Computed properties of LaAuZn2 (Cmcm)

The starting structure is a calculated one from the Alexandria database (agm002246106).

Structure relaxed by r2SCAN in our DFT code. Also run on that structure: the hybrid HSE06 (our DFT code). Relaxed separately: PBEsol (our DFT code) and the machine-learned potential MACE-MPA-0.

Computing times, on virtual CPUs of a shared Intel Xeon server
Method | k-points | One run
r2SCAN (our DFT code) | 9×9×6 | 2.4 min on 2 CPUs
r2SCAN (VASP) | 9×9×6 | not given
PBEsol (our DFT code) | 9×9×6 | 67 s on 2 CPUs
r2SCAN+D3(BJ)-ATM (our DFT code) | 9×9×6 | 3 min on 1 CPU
HSE06 (our DFT code) | 9×9×6 | 2.6 min on 12 CPUs
MACE-MPA-0 | n/a | under 1 s on 1 CPU
One run is the wall time to compute the 8-atom cell from scratch, at fixed geometry with those k-points, plus any analysis of its bands, orbitals and charges, which differs between methods.

HSE06 tends to make a metal's bands too wide and its moments too large, so a GGA is often nearer to measurement. The density of states is a broadened average over interpolated bands, and can be 20% or more from the value at the Fermi level itself.

The crystal is orthorhombic (Cmcm). Its primitive cell in POSCAR format:
LaAuZn2
1.0
2.3346 -5.1181 0
2.3346 5.1181 0
0 0 6.8758
Zn La Au
4 2 2
Direct
0.6221 0.3779 0.0633
0.3779 0.6221 0.9367
0.3779 0.6221 0.5633
0.6221 0.3779 0.4367
0.906 0.094 0.25
0.094 0.906 0.75
0.2035 0.7965 0.25
0.7965 0.2035 0.75

At 0 K, PBEsol finds no imaginary vibration at the zone centre.

Property | r2SCAN | HSE06 | PBEsol | MACE-MPA-0
Formation energy (eV/atom) | −0.575 | n/a | −0.533 | −0.555
Volume per atom (Å³) | 20.54 | n/a | 19.85 | 21.28
Bulk modulus (GPa) | n/a | n/a | 86 | 65
Density of states at E_F (states/eV per atom) | 0.59 | 0.51 | 0.62 | n/a
Shear modulus (GPa) | n/a | n/a | 30 | 25
Debye temperature from elasticity (K) | n/a | n/a | 215 | 198
Highest phonon at Γ (cm⁻¹) | n/a | n/a | 193 | 164

It has no band gap in r2SCAN. It has none in HSE06 either.